Relaxed structures: Sr3Fe2O4Cl2

In Sr3Fe2O4Cl2, every Sr atom was replaced by Ca or Pb. Each began in the structure of Sr3Fe2O4Cl2, and the atoms and the lattice relaxed within its symmetry.

Sr3Fe2O4Cl2 (I4/mmm), spin-polarized, relaxed in r2SCAN:
{"group": "I4/mmm", "cell": {"a": 4.003, "c": 22.087}, "sites": [["Cl", "4e", 0, 0, 0.2981], ["Fe", "4e", 0, 0, 0.436], ["O", "8g", 0, 0.5, 0.0754], ["Sr", "2a", 0, 0, 0], ["Sr", "4e", 0, 0, 0.1507]]}

Sr3Fe2O4Cl2 (I4/mmm), spin-polarized, relaxed in PBEsol:
{"group": "I4/mmm", "cell": {"a": 3.903, "c": 22.388}, "sites": [["Cl", "4e", 0, 0, 0.297], ["Fe", "4e", 0, 0, 0.4301], ["O", "8g", 0, 0.5, 0.0762], ["Sr", "2a", 0, 0, 0], ["Sr", "4e", 0, 0, 0.1508]]}

Sr3Fe2O4Cl2 (I4/mmm), spin-polarized, relaxed in r2SCAN+rVV10:
{"group": "I4/mmm", "cell": {"a": 3.989, "c": 21.858}, "sites": [["Cl", "4e", 0, 0, 0.2974], ["Fe", "4e", 0, 0, 0.436], ["O", "8g", 0, 0.5, 0.0757], ["Sr", "2a", 0, 0, 0], ["Sr", "4e", 0, 0, 0.1515]]}

Ca3Fe2O4Cl2 (I4/mmm), spin-polarized, unstable to distortion according to a learned potential, relaxed in PBEsol:
{"group": "I4/mmm", "cell": {"a": 3.822, "c": 20.839}, "sites": [["Ca", "2a", 0, 0, 0], ["Ca", "4e", 0, 0, 0.1482], ["Cl", "4e", 0, 0, 0.2982], ["Fe", "4e", 0, 0, 0.4393], ["O", "8g", 0, 0.5, 0.0741]]}

Ca3Fe2O4Cl2 (I4/mmm), spin-polarized, unstable to distortion according to a learned potential, relaxed in r2SCAN+rVV10:
{"group": "I4/mmm", "cell": {"a": 3.89, "c": 20.7}, "sites": [["Ca", "2a", 0, 0, 0], ["Ca", "4e", 0, 0, 0.1493], ["Cl", "4e", 0, 0, 0.2976], ["Fe", "4e", 0, 0, 0.4379], ["O", "8g", 0, 0.5, 0.0752]]}

Pb3Fe2O4Cl2 (I4/mmm), spin-polarized, unstable to distortion according to a learned potential, relaxed in PBEsol:
{"group": "I4/mmm", "cell": {"a": 3.909, "c": 23.366}, "sites": [["Cl", "4e", 0, 0, 0.2989], ["Fe", "4e", 0, 0, 0.4262], ["O", "8g", 0, 0.5, 0.0786], ["Pb", "2a", 0, 0, 0], ["Pb", "4e", 0, 0, 0.1513]]}

Pb3Fe2O4Cl2 (I4/mmm), spin-polarized, unstable to distortion according to a learned potential, relaxed in r2SCAN+rVV10:
{"group": "I4/mmm", "cell": {"a": 4.017, "c": 22.434}, "sites": [["Cl", "4e", 0, 0, 0.3004], ["Fe", "4e", 0, 0, 0.4336], ["O", "8g", 0, 0.5, 0.0776], ["Pb", "2a", 0, 0, 0], ["Pb", "4e", 0, 0, 0.1514]]}

Ca3Fe2O4Cl2 (I4/mmm), held on the lattice of Sr3Fe2O4Cl2, spin-polarized, relaxed in r2SCAN:
{"group": "I4/mmm", "cell": {"a": 4.003, "c": 22.09}, "sites": [["Ca", "2a", 0, 0, 0], ["Ca", "4e", 0, 0, 0.1403], ["Cl", "4e", 0, 0, 0.3072], ["Fe", "4e", 0, 0, 0.4403], ["O", "8g", 0, 0.5, 0.0709]]}

Ca3Fe2O4Cl2 (I4/mmm), held on the lattice of Sr3Fe2O4Cl2, spin-polarized, relaxed in PBEsol:
{"group": "I4/mmm", "cell": {"a": 3.903, "c": 22.389}, "sites": [["Ca", "2a", 0, 0, 0], ["Ca", "4e", 0, 0, 0.1375], ["Cl", "4e", 0, 0, 0.3103], ["Fe", "4e", 0, 0, 0.442], ["O", "8g", 0, 0.5, 0.069]]}

Ca3Fe2O4Cl2 (I4/mmm), held on the lattice of Sr3Fe2O4Cl2, spin-polarized, relaxed in r2SCAN+rVV10:
{"group": "I4/mmm", "cell": {"a": 3.99, "c": 21.851}, "sites": [["Ca", "2a", 0, 0, 0], ["Ca", "4e", 0, 0, 0.142], ["Cl", "4e", 0, 0, 0.3051], ["Fe", "4e", 0, 0, 0.4398], ["O", "8g", 0, 0.5, 0.0716]]}
